Crystal record: MgB2F8 (C2/m)

The starting structure is a calculated one, made by putting other elements into a structure from the Materials Project or the Crystallography Open Database and relaxing it with the learned potential PET-OMat. Relaxed with r2SCAN+D3(BJ) (GPAW) in place of r2SCAN+D3(BJ) (our DFT code), this cell has proportions that differ by 2%, so its geometry is uncertain.

Our DFT code relaxed the cell in r2SCAN+D3(BJ), with our DFT code's soft PAW datasets, plane waves to 500 eV, Gaussian smearing of 0.02 eV. That geometry also served for the hybrid HSE12s (VASP). A copy was also relaxed with rVV10 (our DFT code) and the machine-learned potential SevenNet-l3i5+D3(BJ).

Computing times, on virtual CPUs of a shared AMD EPYC server
Method | k-points | One run
r2SCAN+D3(BJ) (our DFT code) | 5×5×4 | 32 s on 1 CPU
r2SCAN+D3(BJ) (GPAW) | 5×5×4 | not given
rVV10 (our DFT code) | 5×5×4 | 20 s on 1 CPU
r2SCAN (our DFT code) | 5×5×4 | 30 s on 1 CPU
mTASK (VASP) | 5×5×4 | not given
HSE06+D3 (VASP) | 3×3×3 | not given
HSE12s (VASP) | 3×3×3 | not given
SevenNet-l3i5+D3(BJ) | n/a | under 1 s on 1 CPU
One run is the wall time to compute the 11-atom cell from scratch, at fixed geometry with those k-points, plus any analysis of its bands, orbitals and charges, which differs between methods. Semilocal runs correct the energies, forces and stresses of HSE06+D3 (VASP) for a coarse k-mesh, and a single run's time leaves them out.

HSE12s is a refit of the screened hybrid HSE06, with more exact exchange of half the range.

Monoclinic, C2/m (No. 12), with a = 8.803 Å, b = 5.089 Å, c = 5.563 Å, β = 90.0°
B 4i (0.337, 0, 0.295)
F 4i (0.191, 0, 0.186), 4i (0.328, 0, 0.537), 8j (0.416, 0.225, 0.210)
Mg 2a (0, 0, 0)

Mg has 6 F at 1.97 Å; B has 4 F at 1.35 to 1.42 Å.

Property | r2SCAN+D3(BJ) | HSE12s | rVV10 | SevenNet-l3i5+D3(BJ)
Band gap (eV) | 9.30 | 11.41 | 7.84 | n/a
Formation energy (eV/atom) | −3.295 | n/a | −3.132 | −3.098
Volume per atom (Å³) | 11.33 | n/a | 11.58 | 11.71
Bulk modulus (GPa) | n/a | n/a | 22 | 24
Harmonic-mean electron mass (m_e) | 0.635 | n/a | 0.627 | n/a
Shear modulus (GPa) | n/a | n/a | 20 | 18
Highest TO phonon at Γ (cm⁻¹) | n/a | n/a | 1177 | 1212

In r2SCAN+D3(BJ) the gap is indirect; the valence edge is mainly F p; the conduction edge is mainly Mg s and F s.

At 0 K, rVV10 finds no imaginary vibration at the zone centre. The hybrid HSE06+D3 in the program VASP relaxes the crystal into a higher symmetry, or very nearly so.